Relaxed structures from a DFT study of Zr on Hf's site in HfO2 (Pca21)

They can include metastable forms and reference structures, such as a clean host or a free molecule. Learned potentials proposed many of the starting structures, and made any amorphous part.

A periodic cell (Hf63O128Zr, charge -3, atomic moments summing to 0.7 μB), relaxed in r2SCAN:
192
Lattice="0 10.0601 10.1175 0 10.0601 -10.1175 -10.4923 10.0601 0" pbc="T T T"
O -3.86 14.87 -8.896
O -6.472 15.278 -8.868
O -1.287 10.224 -8.776
O -9.089 19.909 -8.817
O -7.169 17.947 -8.298
O -2.075 13.059 -7.897
Hf -0.162 8.902 -7.589
Hf -5.395 13.922 -7.623
Hf -8.035 16.26 -7.597
Hf -2.819 11.211 -7.541
O -1.404 10.25 -6.283
O -4.03 14.896 -6.339
O -6.653 15.267 -6.34
O -9.263 19.89 -6.29
O -0.7 7.893 -5.763
O -5.933 12.917 -5.774
O -8.557 17.253 -5.777
O -3.329 17.268 -5.766
O -5.95 17.93 -5.779
O -3.329 12.176 -5.67
O -8.515 22.237 -5.675
O -0.657 12.95 -5.64
Hf -7.685 13.899 -5.071
Hf -2.423 13.896 -5.09
Hf -10.306 16.27 -5.088
Hf -5.057 16.257 -5.063
Hf -2.443 8.873 -5.034
Hf -5.084 11.23 -5.037
Hf -7.685 18.938 -5.042
Hf -10.303 21.293 -5.044
O -1.222 5.248 -3.842
O -3.828 9.865 -3.789
O -6.454 10.227 -3.789
O -1.198 10.237 -3.773
O -9.058 14.93 -3.845
O -3.828 14.891 -3.812
O -6.445 15.275 -3.804
O -1.213 15.273 -3.792
O -9.063 19.919 -3.776
O -3.782 19.973 -3.771
O -6.43 20.304 -3.788
O -9.085 24.954 -3.796
O -7.155 12.909 -3.261
O -9.788 17.262 -3.263
O -4.54 17.267 -3.253
O -1.917 17.924 -3.257
O -1.927 7.878 -3.229
O -4.563 12.207 -3.208
O -1.945 12.922 -3.214
O -7.159 17.944 -3.241
O -9.804 22.265 -3.201
O -7.179 22.976 -3.243
Hf -0.207 3.865 -2.638
Hf -2.807 6.161 -2.502
Hf -5.425 8.87 -2.518
Hf -0.181 8.863 -2.514
Hf -8.089 11.227 -2.506
Hf -2.799 11.224 -2.526
Hf -5.429 13.905 -2.537
Hf -0.19 13.904 -2.537
Hf -8.045 16.261 -2.543
Hf -2.795 16.253 -2.544
Hf -5.389 18.964 -2.518
Hf -8.044 21.291 -2.528
O -0.989 2.563 -1.296
O -1.38 5.145 -1.262
O -4.044 9.861 -1.265
O -1.425 10.232 -1.254
O -6.654 10.273 -1.261
O -9.293 14.873 -1.318
O -4.053 14.891 -1.28
O -6.67 15.279 -1.277
O -1.434 15.26 -1.279
O -9.297 19.915 -1.262
O -1.495 20.178 -1.258
O -6.685 20.293 -1.267
O -9.314 24.951 -1.272
O -4.077 19.943 -1.243
O -3.327 7.207 -0.719
O -5.97 7.883 -0.733
O -0.71 7.859 -0.71
O -3.338 12.219 -0.717
O -8.627 12.282 -0.741
O -5.966 12.921 -0.713
O -0.714 12.905 -0.717
O -8.588 17.244 -0.736
O -3.343 17.248 -0.731
O -5.959 17.938 -0.72
O -0.718 17.908 -0.7
O -8.582 22.277 -0.719
O -3.396 22.303 -0.662
O -5.977 22.975 -0.729
O -8.578 27.307 -0.701
Hf -5.075 6.178 -0.013
Hf -7.742 8.921 -0.01
Hf -2.452 8.868 0.017
Hf -5.089 11.225 -0.01
Hf -7.721 13.919 -0.012
Hf -2.461 13.906 -0.013
Hf -10.336 16.196 -0.007
Hf -5.084 16.251 -0.011
Hf -7.714 18.926 -0.007
Hf -2.48 18.93 0.021
Hf -10.328 21.279 -0.006
Hf -5.092 21.298 0.009
Hf -7.71 23.966 -0.008
Hf -10.325 26.317 0.003
Hf -2.147 3.645 0.162
Zr -10.473 11.519 0.189
O -3.837 14.896 1.238
O -1.218 15.262 1.235
O -1.268 5.336 1.303
O -3.845 9.869 1.26
O -6.459 10.238 1.262
O -1.209 10.251 1.268
O -9.047 14.947 1.255
O -6.447 15.269 1.258
O -9.087 19.924 1.25
O -3.877 19.904 1.272
O -6.485 20.297 1.261
O -9.078 24.956 1.252
O -4.543 7.199 1.805
O -1.946 7.916 1.837
O -4.559 12.229 1.788
O -7.201 12.907 1.812
O -1.931 12.911 1.792
O -9.788 17.271 1.812
O -4.548 17.262 1.794
O -7.164 17.941 1.799
O -1.909 17.924 1.82
O -9.783 22.292 1.778
O -7.16 22.973 1.795
O -9.797 27.304 1.828
O -4.575 22.246 1.852
O -9.803 12.137 2.117
Hf -0.192 3.854 2.5
Hf -2.811 6.167 2.502
Hf -5.422 8.873 2.533
Hf -0.188 8.867 2.538
Hf -2.807 11.224 2.522
Hf -5.44 13.899 2.521
Hf -0.166 13.914 2.498
Hf -8.043 16.268 2.543
Hf -2.807 16.266 2.506
Hf -5.428 18.95 2.521
Hf -8.044 21.287 2.51
Hf -8.033 11.193 2.571
O -4.055 14.919 3.747
O -1.401 15.302 3.744
O -1.394 5.258 3.814
O -4.042 9.871 3.8
O -6.642 10.226 3.81
O -1.434 10.255 3.805
O -9.252 14.901 3.788
O -6.654 15.275 3.785
O -9.291 19.939 3.773
O -4.043 19.92 3.8
O -6.666 20.306 3.788
O -9.283 24.959 3.765
O -3.358 12.258 4.266
O -5.943 12.916 4.341
O -0.698 12.92 4.258
O -8.579 17.27 4.344
O -3.324 17.264 4.321
O -5.955 17.944 4.328
O -8.563 22.3 4.287
O -0.692 7.9 4.352
Hf -2.467 13.939 4.963
Hf -10.326 21.3 5.04
Hf -2.448 8.889 5.095
Hf -5.036 11.238 5.092
Hf -7.7 13.913 5.06
Hf -10.328 16.254 5.054
Hf -5.072 16.265 5.053
Hf -7.702 18.954 5.063
O -1.153 10.251 6.344
O -3.823 14.911 6.264
O -6.457 15.282 6.314
O -9.067 19.952 6.292
O -1.932 12.914 6.618
O -4.53 17.275 6.841
O -9.732 22.343 6.752
O -4.519 12.254 6.884
O -9.797 17.262 6.88
O -7.169 17.936 6.861
Hf -0.168 8.902 7.642
Hf -5.425 13.923 7.586
Hf -8.064 16.267 7.594
Hf -2.686 11.369 7.697
O -4.143 15.009 8.745
O -6.717 15.262 8.848
O -9.228 19.886 8.811

A periodic cell (Hf63O128Zr, charge -1, atomic moments summing to 0.7 μB), relaxed in r2SCAN:
192
Lattice="0 10.0601 10.1175 0 10.0601 -10.1175 -10.4923 10.0601 0" pbc="T T T"
O -6.45 15.274 -8.852
O -1.252 10.221 -8.842
O -3.832 14.906 -8.848
O -9.067 19.913 -8.819
O -1.911 12.914 -8.308
O -7.152 17.934 -8.283
Hf -0.171 8.894 -7.587
Hf -2.793 11.226 -7.591
Hf -5.419 13.913 -7.58
Hf -8.044 16.26 -7.575
O -1.415 10.251 -6.317
O -4.042 14.906 -6.321
O -6.669 15.269 -6.316
O -9.289 19.934 -6.307
O -0.706 7.892 -5.769
O -3.326 12.236 -5.777
O -5.949 12.914 -5.777
O -0.701 12.923 -5.765
O -8.573 17.267 -5.773
O -3.331 17.268 -5.775
O -5.949 17.949 -5.764
O -8.565 22.29 -5.749
Hf -2.448 8.888 -5.052
Hf -5.075 11.232 -5.052
Hf -2.448 13.915 -5.053
Hf -10.315 16.271 -5.051
Hf -7.698 18.95 -5.051
Hf -7.705 13.9 -5.035
Hf -5.075 16.263 -5.048
Hf -10.317 21.298 -5.049
O -1.205 5.22 -3.796
O -3.827 9.877 -3.794
O -6.452 10.236 -3.804
O -1.203 10.249 -3.79
O -9.061 14.94 -3.796
O -3.823 14.906 -3.795
O -6.444 15.277 -3.788
O -1.202 15.277 -3.79
O -9.073 19.937 -3.787
O -3.829 19.933 -3.793
O -6.451 20.311 -3.791
O -9.074 24.967 -3.786
O -7.149 12.908 -3.251
O -1.908 17.943 -3.259
O -1.919 7.892 -3.241
O -4.534 12.233 -3.247
O -1.917 12.917 -3.245
O -9.788 17.275 -3.243
O -4.538 17.267 -3.244
O -7.164 17.951 -3.244
O -9.787 22.293 -3.236
O -7.163 22.98 -3.241
Hf -0.177 3.861 -2.522
Hf -2.8 6.212 -2.523
Hf -5.424 8.899 -2.524
Hf -0.17 8.889 -2.52
Hf -8.092 11.243 -2.486
Hf -2.792 11.234 -2.525
Hf -5.419 13.91 -2.521
Hf -0.171 13.918 -2.523
Hf -8.039 16.271 -2.52
Hf -2.789 16.268 -2.526
Hf -5.419 18.947 -2.523
Hf -8.04 21.297 -2.521
O -1.417 5.258 -1.265
O -4.027 9.87 -1.266
O -6.626 10.264 -1.263
O -1.413 10.25 -1.264
O -9.284 14.911 -1.266
O -4.034 14.902 -1.266
O -6.657 15.284 -1.263
O -1.416 15.272 -1.267
O -9.286 19.937 -1.263
O -4.056 19.935 -1.264
O -6.667 20.305 -1.264
O -9.287 24.948 -1.26
O -0.725 2.91 -0.734
O -3.329 7.208 -0.714
O -5.946 7.881 -0.723
O -0.701 7.899 -0.707
O -8.527 12.248 -0.729
O -3.325 12.231 -0.72
O -5.929 12.934 -0.706
O -0.707 12.915 -0.719
O -8.577 17.269 -0.715
O -3.333 17.257 -0.72
O -5.952 17.945 -0.716
O -0.705 17.93 -0.71
O -8.571 22.291 -0.712
O -3.327 22.289 -0.714
O -5.951 22.974 -0.721
O -8.544 27.266 -0.673
Hf -2.439 3.86 0
Hf -5.071 6.204 0.009
Hf -7.683 8.884 0.009
Hf -2.45 8.889 0.007
Zr -10.305 11.213 -0.04
Hf -5.077 11.232 0.001
Hf -7.69 13.925 0.011
Hf -2.45 13.915 0.003
Hf -10.322 16.265 0.005
Hf -5.074 16.261 0.003
Hf -7.697 18.946 0.005
Hf -2.455 18.936 0.017
Hf -10.321 21.296 0.004
Hf -5.074 21.294 0.004
Hf -7.694 23.977 0.005
Hf -10.312 26.327 0.013
O -1.208 5.222 1.268
O -3.829 9.875 1.265
O -6.448 10.244 1.269
O -1.206 10.248 1.263
O -9.072 14.913 1.267
O -3.83 14.901 1.263
O -6.449 15.283 1.271
O -1.208 15.27 1.263
O -9.08 19.93 1.261
O -3.851 19.924 1.265
O -6.457 20.306 1.263
O -9.073 24.953 1.273
O -4.538 7.206 1.814
O -1.917 7.887 1.814
O -4.539 12.234 1.816
O -7.149 12.918 1.815
O -1.92 12.912 1.805
O -9.788 17.266 1.817
O -4.541 17.263 1.812
O -7.166 17.948 1.812
O -1.915 17.927 1.82
O -9.789 22.292 1.805
O -4.538 22.293 1.811
O -7.156 22.971 1.803
O -9.79 27.315 1.828
O -9.752 12.262 1.852
Hf -0.17 3.853 2.539
Hf -2.795 6.204 2.537
Hf -5.421 8.885 2.54
Hf -0.173 8.888 2.535
Hf -8.052 11.242 2.539
Hf -2.799 11.235 2.533
Hf -5.419 13.914 2.536
Hf -0.173 13.916 2.53
Hf -8.044 16.269 2.542
Hf -2.798 16.258 2.538
Hf -5.423 18.945 2.535
Hf -8.041 21.292 2.524
O -1.421 5.223 3.801
O -4.042 9.876 3.797
O -6.662 10.246 3.8
O -1.42 10.244 3.787
O -9.285 14.909 3.803
O -4.043 14.905 3.798
O -6.664 15.278 3.797
O -1.419 15.281 3.795
O -9.284 19.933 3.791
O -4.039 19.931 3.793
O -6.664 20.307 3.79
O -9.297 24.963 3.8
O -0.704 7.888 4.341
O -3.333 12.236 4.34
O -5.952 12.919 4.346
O -0.723 12.916 4.317
O -8.574 17.269 4.349
O -3.329 17.266 4.345
O -5.957 17.948 4.344
O -8.57 22.299 4.3
Hf -2.445 8.888 5.067
Hf -5.075 11.235 5.064
Hf -7.696 13.922 5.072
Hf -2.452 13.917 5.063
Hf -10.316 16.273 5.076
Hf -5.076 16.27 5.067
Hf -7.701 18.958 5.076
Hf -10.315 21.31 5.052
O -1.208 10.267 6.315
O -3.829 14.907 6.325
O -6.449 15.279 6.326
O -9.1 19.952 6.322
O -9.758 22.379 6.765
O -4.542 12.235 6.87
O -1.921 12.919 6.863
O -9.783 17.269 6.884
O -4.543 17.27 6.869
O -7.167 17.949 6.877
Hf -0.167 8.913 7.602
Hf -2.794 11.234 7.593
Hf -5.417 13.918 7.594
Hf -8.044 16.272 7.61
O -1.454 10.191 8.833
O -4.038 14.906 8.852
O -6.654 15.268 8.852
O -9.185 19.779 8.878

A periodic cell (Hf63O128Zr, charge +2), relaxed in r2SCAN:
192
Lattice="0 10.0601 10.1175 0 10.0601 -10.1175 -10.4923 10.0601 0" pbc="T T T"
O -3.805 14.887 -8.86
O -6.45 15.274 -8.859
O -1.246 10.193 -8.805
O -9.092 19.93 -8.84
O -1.861 12.858 -8.353
O -7.169 17.945 -8.312
Hf -2.813 11.229 -7.567
Hf -5.414 13.918 -7.597
Hf -8.041 16.258 -7.584
Hf -0.171 8.839 -7.541
O -1.428 10.233 -6.31
O -4.038 14.906 -6.33
O -6.657 15.286 -6.332
O -9.293 19.949 -6.324
O -0.707 7.877 -5.753
O -3.336 12.237 -5.788
O -5.948 12.924 -5.812
O -0.723 12.9 -5.805
O -8.583 17.271 -5.781
O -3.328 17.268 -5.772
O -5.962 17.952 -5.774
O -8.598 22.31 -5.805
Hf -5.074 11.251 -5.072
Hf -7.696 13.918 -5.082
Hf -2.453 13.909 -5.059
Hf -5.069 16.279 -5.078
Hf -7.709 18.954 -5.051
Hf -2.462 8.877 -5.041
Hf -10.313 16.254 -5.044
Hf -10.331 21.29 -5.049
O -1.2 5.213 -3.792
O -3.838 9.877 -3.79
O -6.441 10.225 -3.823
O -1.219 10.249 -3.788
O -9.062 14.902 -3.776
O -3.85 14.895 -3.806
O -6.456 15.298 -3.811
O -1.225 15.267 -3.788
O -9.087 19.934 -3.795
O -3.827 19.93 -3.792
O -6.456 20.301 -3.796
O -9.084 24.966 -3.778
O -7.092 12.893 -3.352
O -4.539 12.243 -3.265
O -1.925 12.91 -3.257
O -9.795 22.299 -3.256
O -7.166 22.968 -3.253
O -1.919 7.882 -3.236
O -9.783 17.256 -3.227
O -4.538 17.259 -3.25
O -7.17 17.945 -3.245
O -1.899 17.945 -3.232
Hf -7.934 11.174 -2.66
Hf -5.409 13.964 -2.628
Hf -0.148 3.852 -2.539
Hf -2.785 6.184 -2.522
Hf -5.405 8.841 -2.529
Hf -0.177 8.893 -2.533
Hf -2.806 11.232 -2.531
Hf -0.181 13.91 -2.511
Hf -8.043 16.278 -2.517
Hf -2.795 16.262 -2.539
Hf -5.424 18.946 -2.525
Hf -8.048 21.296 -2.521
O -1.396 5.199 -1.259
O -4.001 9.816 -1.263
O -6.619 10.173 -1.303
O -1.423 10.258 -1.259
O -4.076 14.862 -1.269
O -6.637 15.246 -1.263
O -1.438 15.278 -1.259
O -9.291 19.923 -1.262
O -4.057 19.926 -1.259
O -6.672 20.305 -1.268
O -9.301 24.975 -1.253
O -9.272 14.874 -1.207
O -1.465 20.271 -1.243
O -7.704 12.381 -0.848
O -6.238 12.718 -0.774
O -0.595 2.838 -0.741
O -3.313 7.176 -0.707
O -5.943 7.865 -0.706
O -0.699 7.894 -0.721
O -3.474 12.264 -0.738
O -0.758 12.897 -0.725
O -8.563 17.234 -0.69
O -3.323 17.237 -0.733
O -5.96 17.94 -0.72
O -0.689 17.976 -0.691
O -8.599 22.302 -0.729
O -3.297 22.291 -0.719
O -5.955 22.972 -0.722
O -8.6 27.375 -0.744
Hf -2.434 3.854 0.004
Hf -5.067 6.186 0.005
Hf -7.691 8.884 0.013
Hf -2.43 8.86 0.001
Hf -5.019 11.082 0.037
Hf -2.468 13.911 0.009
Hf -10.34 16.294 0.026
Hf -5.053 16.28 -0.006
Hf -2.487 18.908 0.021
Hf -7.702 18.956 0.007
Hf -10.327 21.29 0.008
Hf -5.073 21.297 0.002
Hf -7.701 23.974 0.005
Hf -10.332 26.322 0.012
Zr -10.466 11.164 0.09
Hf -7.73 14.168 0.163
O -1.199 5.202 1.276
O -3.841 9.844 1.266
O -6.47 10.247 1.268
O -1.221 10.249 1.274
O -3.843 14.898 1.265
O -9.102 14.997 1.347
O -6.442 15.324 1.281
O -1.215 15.263 1.26
O -9.081 19.945 1.262
O -3.834 19.932 1.272
O -6.451 20.311 1.254
O -9.078 24.967 1.264
O -9.699 12.316 1.691
O -4.547 7.186 1.829
O -1.915 7.878 1.807
O -4.554 12.22 1.786
O -1.931 12.911 1.811
O -7.159 12.966 1.831
O -9.795 17.304 1.825
O -4.531 17.276 1.788
O -1.916 17.918 1.819
O -7.172 17.972 1.829
O -9.792 22.299 1.808
O -4.527 22.297 1.805
O -7.164 22.977 1.805
O -9.788 27.309 1.817
Hf -2.796 6.204 2.536
Hf -0.183 8.907 2.547
Hf -8.036 11.248 2.539
Hf -2.798 11.235 2.55
Hf -0.175 13.913 2.535
Hf -2.803 16.25 2.543
Hf -5.415 18.952 2.527
Hf -8.043 21.298 2.529
Hf -0.175 3.866 2.559
Hf -5.43 8.863 2.556
Hf -5.41 13.895 2.565
Hf -8.052 16.341 2.618
O -1.424 5.209 3.798
O -4.044 9.871 3.794
O -6.671 10.247 3.792
O -1.42 10.258 3.815
O -9.305 14.917 3.828
O -4.039 14.899 3.802
O -6.669 15.272 3.801
O -1.415 15.272 3.797
O -9.288 19.94 3.797
O -4.048 19.935 3.8
O -6.659 20.31 3.784
O -9.284 24.96 3.797
O -0.713 7.888 4.346
O -3.335 12.239 4.334
O -5.956 12.908 4.347
O -0.697 12.911 4.349
O -3.336 17.262 4.339
O -5.962 17.927 4.323
O -8.572 22.285 4.344
O -8.596 17.272 4.375
Hf -7.683 18.942 5.044
Hf -2.444 8.886 5.076
Hf -5.076 11.227 5.07
Hf -7.708 13.918 5.072
Hf -2.442 13.912 5.071
Hf -10.346 16.268 5.093
Hf -5.074 16.25 5.068
Hf -10.314 21.297 5.079
O -3.823 14.887 6.324
O -6.455 15.27 6.326
O -9.068 19.895 6.317
O -1.186 10.245 6.35
O -4.531 12.228 6.873
O -1.88 12.899 6.872
O -4.528 17.235 6.872
O -9.799 17.267 6.889
O -7.151 17.936 6.857
O -9.698 22.298 6.905
Hf -0.162 8.894 7.622
Hf -2.799 11.23 7.592
Hf -5.421 13.911 7.593
Hf -8.047 16.264 7.594
O -4.033 14.888 8.851
O -6.671 15.275 8.852
O -9.252 20.15 8.859

A periodic cell (Hf31O64Zr, charge +2), relaxed in r2SCAN:
96
Lattice="10.4923 0 0 5.2462 -10.0601 0 5.2462 0 -10.1175" pbc="T T T"
Hf 8.028 -1.165 -10.109
Hf 13.219 -1.229 -10.097
Hf 13.382 -6.043 -9.98
O 12.173 -7.826 -9.742
O 14.518 -9.848 -8.865
O 9.267 -4.803 -8.853
O 6.602 -0.217 -8.867
O 11.883 -0.17 -8.868
O 19.716 -9.905 -8.84
O 11.888 -5.179 -8.804
O 17.17 -5.21 -8.847
O 14.546 -4.803 -8.84
O 11.308 -7.797 -8.517
O 16.474 -7.859 -8.33
O 8.661 -7.233 -8.346
O 5.955 -2.87 -8.307
O 11.202 -2.834 -8.339
O 13.809 -2.174 -8.292
O 8.565 -2.137 -8.306
O 13.875 -7.119 -8.143
Hf 13.02 -8.912 -7.616
Hf 18.178 -8.882 -7.578
Hf 10.279 -6.063 -7.555
Hf 7.686 -3.822 -7.58
Hf 5.089 -1.188 -7.586
Hf 10.331 -1.176 -7.59
Hf 15.61 -6.196 -7.535
Hf 12.939 -3.83 -7.534
O 6.482 -0.166 -6.36
O 9.101 -9.871 -6.346
O 14.34 -9.85 -6.331
O 6.486 -5.208 -6.301
O 11.689 -5.192 -6.298
O 9.086 -4.829 -6.327
O 14.337 -4.83 -6.31
O 11.708 -0.178 -6.349
O 9.789 -7.214 -5.855
O 7.174 -7.902 -5.762
O 12.397 -7.871 -5.849
O 12.397 -2.855 -5.772
O 7.16 -2.847 -5.773
O 4.558 -2.182 -5.788
O 9.795 -2.169 -5.789
O 15.084 -7.182 -5.712
Hf 10.688 -8.879 -5.097
Hf 8.047 -6.216 -5.051
Hf 13.293 -6.211 -5.068
Hf 8.052 -1.177 -5.063
Hf 13.316 -1.198 -5.106
Hf 15.907 -8.897 -5.045
Hf 5.419 -3.867 -5.043
Hf 10.661 -3.846 -5.021
O 11.914 -0.247 -3.854
O 9.296 -9.899 -3.837
O 14.544 -9.893 -3.794
O 6.665 -5.241 -3.788
O 11.918 -5.23 -3.784
O 9.291 -4.888 -3.792
O 14.533 -4.851 -3.788
O 6.662 -0.197 -3.816
O 11.187 -7.886 -3.283
O 8.584 -7.243 -3.266
O 13.836 -7.236 -3.282
O 3.334 -2.185 -3.272
O 8.597 -2.212 -3.267
O 6.013 -7.929 -3.172
O 5.964 -2.885 -3.225
O 11.2 -2.879 -3.229
Hf 7.776 -9.016 -2.714
Hf 12.907 -8.887 -2.556
Hf 5.079 -6.227 -2.548
Hf 10.321 -6.211 -2.518
Hf 7.709 -3.894 -2.538
Hf 12.966 -3.874 -2.538
Hf 5.077 -1.212 -2.533
Hf 10.307 -1.208 -2.537
O 9.027 -9.858 -1.287
O 14.219 -9.944 -1.297
O 11.711 -5.23 -1.254
O 3.857 -4.861 -1.26
O 9.136 -4.793 -1.257
O 6.404 -0.193 -1.271
O 1.22 -0.035 -1.331
O 6.517 -5.322 -1.233
O 12.347 -7.858 -0.759
O 4.515 -7.25 -0.78
O 1.914 -2.823 -0.75
O 9.592 -7.258 -0.723
O 7.165 -2.909 -0.733
O 4.536 -2.172 -0.719
O 9.808 -2.12 -0.687
Zr 5.2 -9.021 -0.073
Hf 10.661 -8.885 -0.006
Hf 13.281 -6.202 0
Hf 5.418 -3.865 -0.015
Hf 10.703 -3.828 -0.011

A periodic cell (Hf31O64Zr, charge -3, atomic moments summing to 0.7 μB), relaxed in r2SCAN:
96
Lattice="10.4923 0 0 5.2462 -10.0601 0 5.2462 0 -10.1175" pbc="T T T"
Hf 13.254 -6.243 -10.102
Hf 18.529 -6.207 -10.104
Hf 10.651 -3.857 -10.091
Hf 8.039 -1.163 -10.111
Hf 15.887 -3.703 -10.021
Hf 13.51 -1.243 -10.017
O 14.524 -9.871 -8.869
O 11.873 -0.237 -8.877
O 19.616 -9.708 -8.785
O 11.881 -5.249 -8.829
O 17.126 -5.233 -8.829
O 9.267 -4.84 -8.834
O 14.499 -4.821 -8.843
O 6.714 -0.179 -8.812
O 11.216 -7.874 -8.263
O 16.428 -7.895 -8.301
O 8.536 -7.151 -8.267
O 13.831 -7.19 -8.291
O 11.167 -2.907 -8.259
O 8.572 -2.183 -8.287
O 5.962 -2.935 -8.176
O 13.76 -2.194 -8.182
Hf 5.049 -1.153 -7.715
Hf 12.936 -8.86 -7.576
Hf 18.16 -8.895 -7.593
Hf 10.301 -6.234 -7.572
Hf 15.572 -6.177 -7.593
Hf 7.703 -3.881 -7.558
Hf 12.921 -3.9 -7.553
Hf 10.335 -1.176 -7.617
O 14.353 -9.857 -6.361
O 9.079 -9.883 -6.309
O 6.453 -5.238 -6.276
O 11.693 -5.238 -6.296
O 14.326 -4.853 -6.304
O 9.074 -4.849 -6.279
O 6.457 -0.178 -6.345
O 11.713 -0.196 -6.34
O 7.176 -7.875 -5.773
O 9.797 -7.21 -5.758
O 15.03 -7.204 -5.797
O 7.181 -2.862 -5.773
O 12.421 -2.88 -5.756
O 9.81 -2.165 -5.81
O 12.426 -7.894 -5.743
O 4.557 -2.186 -5.734
Hf 10.656 -8.911 -5.062
Hf 15.932 -8.868 -5.084
Hf 13.322 -1.198 -5.059
Hf 8.033 -1.149 -5.133
Hf 8.043 -6.201 -4.985
Hf 13.306 -6.208 -5.027
Hf 10.665 -3.851 -5.045
Hf 5.466 -3.835 -5.001
O 9.29 -9.892 -3.793
O 14.522 -9.83 -3.836
O 11.944 -5.217 -3.773
O 9.361 -4.854 -3.751
O 14.572 -4.854 -3.772
O 6.67 -0.188 -3.824
O 11.901 -0.163 -3.834
O 6.75 -5.149 -3.736
O 8.569 -2.157 -3.431
O 5.971 -7.814 -3.332
O 11.243 -2.83 -3.308
O 11.209 -7.898 -3.244
O 8.595 -7.244 -3.246
O 13.824 -7.204 -3.237
O 5.982 -2.839 -3.189
O 3.334 -2.183 -3.225
Hf 10.303 -1.159 -2.608
Hf 7.648 -8.9 -2.504
Hf 12.942 -8.904 -2.525
Hf 5.091 -6.202 -2.477
Hf 10.325 -6.222 -2.468
Hf 12.92 -3.855 -2.498
Hf 5.083 -1.16 -2.515
Hf 7.814 -3.732 -2.398
O 14.321 -9.971 -1.303
O 9.087 -9.871 -1.269
O 9.011 -4.995 -1.258
O 1.302 -0.401 -1.297
O 6.439 -0.159 -1.316
O 6.425 -5.207 -1.222
O 11.677 -5.198 -1.242
O 3.814 -4.82 -1.245
O 9.534 -2.525 -1.194
O 7.175 -7.907 -0.752
O 12.411 -7.89 -0.721
O 9.792 -7.25 -0.687
O 4.504 -7.186 -0.728
O 1.9 -2.886 -0.663
O 4.53 -2.17 -0.703
O 7.133 -2.86 -0.619
Zr 5.41 -9.027 -0.034
Hf 10.681 -8.934 -0.008

A periodic cell (Hf31O64Zr, charge +2), relaxed in HSE06:
96
Lattice="10.4923 0 0 5.2462 -10.0601 0 5.2462 0 -10.1175" pbc="T T T"
Hf 15.902 -8.876 -10.11
Hf 13.337 -6.062 -10.081
Hf 10.65 -3.872 -10.105
Hf 15.89 -3.796 -10.099
Hf 8.071 -1.191 -10.113
Hf 13.241 -1.191 -10.088
Hf 18.369 -6.126 -10.033
Zr 10.618 -9.132 -9.946
O 14.536 -9.869 -8.851
O 19.734 -9.977 -8.765
O 11.866 -5.234 -8.848
O 17.103 -5.185 -8.814
O 9.238 -4.851 -8.845
O 14.503 -4.827 -8.842
O 6.674 -0.242 -8.825
O 11.888 -0.168 -8.842
O 8.671 -7.3 -8.495
O 16.479 -7.834 -8.358
O 11.21 -7.947 -8.264
O 13.815 -7.203 -8.341
O 5.939 -2.873 -8.269
O 11.182 -2.868 -8.318
O 8.579 -2.165 -8.305
O 13.798 -2.207 -8.281
Hf 12.956 -8.878 -7.553
Hf 18.185 -8.893 -7.574
Hf 10.319 -6.224 -7.588
Hf 15.543 -6.205 -7.553
Hf 10.317 -1.184 -7.57
Hf 12.908 -3.859 -7.548
Hf 7.707 -3.827 -7.548
Hf 5.059 -1.238 -7.495
O 9.064 -9.883 -6.291
O 14.331 -9.88 -6.31
O 6.452 -5.216 -6.318
O 11.687 -5.239 -6.303
O 9.075 -4.865 -6.323
O 14.311 -4.849 -6.31
O 6.457 -0.19 -6.306
O 11.701 -0.192 -6.32
O 7.141 -7.869 -5.847
O 12.411 -7.894 -5.753
O 9.752 -7.23 -5.826
O 15.008 -7.204 -5.785
O 12.384 -2.871 -5.765
O 7.153 -2.845 -5.766
O 9.771 -2.184 -5.768
O 4.513 -2.178 -5.735
Hf 10.656 -8.889 -5.057
Hf 15.897 -8.889 -5.071
Hf 8.037 -6.218 -5.066
Hf 5.415 -3.853 -5.064
Hf 13.267 -6.204 -5.027
Hf 10.648 -3.863 -5.037
Hf 8.036 -1.161 -5.038
Hf 13.259 -1.191 -5.046
O 9.255 -9.869 -3.786
O 14.521 -9.854 -3.774
O 6.655 -5.197 -3.819
O 11.901 -5.217 -3.763
O 9.262 -4.845 -3.786
O 14.517 -4.803 -3.792
O 6.635 -0.188 -3.787
O 11.882 -0.198 -3.796
O 6.028 -7.859 -3.358
O 11.208 -7.868 -3.258
O 8.581 -7.214 -3.268
O 5.954 -2.85 -3.253
O 13.895 -7.202 -3.207
O 11.202 -2.866 -3.213
O 3.308 -2.165 -3.22
O 8.584 -2.137 -3.222
Hf 5.169 -6.148 -2.655
Hf 7.713 -8.932 -2.611
Hf 12.936 -8.876 -2.537
Hf 10.305 -6.2 -2.53
Hf 12.945 -3.868 -2.499
Hf 7.7 -3.822 -2.534
Hf 5.073 -1.175 -2.53
Hf 10.319 -1.165 -2.52
O 9.055 -9.842 -1.25
O 6.494 -5.147 -1.3
O 9.105 -4.775 -1.254
O 1.249 -0.171 -1.256
O 6.441 -0.17 -1.252
O 14.314 -9.83 -1.215
O 11.653 -5.204 -1.233
O 3.853 -5.077 -1.243
O 6.86 -7.684 -0.781
O 5.456 -7.344 -0.846
O 4.523 -2.211 -0.75
O 12.451 -7.841 -0.747
O 9.663 -7.228 -0.747
O 1.94 -2.897 -0.68
O 7.158 -2.853 -0.708
O 9.805 -2.097 -0.678
